Relaxed structures: CuF2

In CuF2, every F atom was replaced by H, Cl or Br. Each began in the structure of CuF2, and the atoms and the lattice relaxed within its symmetry.

CuF2 (P21/c), spin-polarized, not the ground state, relaxed in PBE (VASP):
{"group": "P2_1/c", "cell": {"a": 3.342, "b": 4.617, "c": 5.413, "beta": 120.27}, "sites": [["Cu", "2b", 0.5, 0, 0], ["F", "4e", 0.2373, 0.7003, 0.7055]]}

CuH2 (P42/mnm), relaxed in PBE (VASP):
{"group": "P4_2/mnm", "cell": {"a": 4.666, "c": 2.402}, "sites": [["Cu", "2b", 0, 0, 0.5], ["H", "4g", 0.1704, 0.8296, 0]]}

CuH2 (P42/mnm), relaxed in PBEsol (SIESTA):
{"group": "P4_2/mnm", "cell": {"a": 4.345, "c": 2.393}, "sites": [["Cu", "2b", 0, 0, 0.5], ["H", "4g", 0.1848, 0.8152, 0]]}

CuH2 (P42/mnm), relaxed in PBE+D3 (CP2K) (doubtful: it relaxed to a cell whose proportions differ from the given one's by over 8%):
{"group": "P4_2/mnm", "cell": {"a": 4.201, "c": 2.427}, "sites": [["Cu", "2b", 0, 0, 0.5], ["H", "4g", 0.1992, 0.8008, 0]]}

CuCl2 (P21/c), relaxed in PBE (VASP) (doubtful):
{"group": "P2_1/c", "cell": {"a": 4.107, "b": 5.544, "c": 6.258, "beta": 117.15}, "sites": [["Cl", "4e", 0.2658, 0.6887, 0.7248], ["Cu", "2b", 0.5, 0, 0]]}

CuBr2 (P21/c), relaxed in PBE (VASP) (doubtful):
{"group": "P2_1/c", "cell": {"a": 4.226, "b": 5.965, "c": 6.637, "beta": 117.34}, "sites": [["Br", "4e", 0.2516, 0.6835, 0.7237], ["Cu", "2b", 0.5, 0, 0]]}
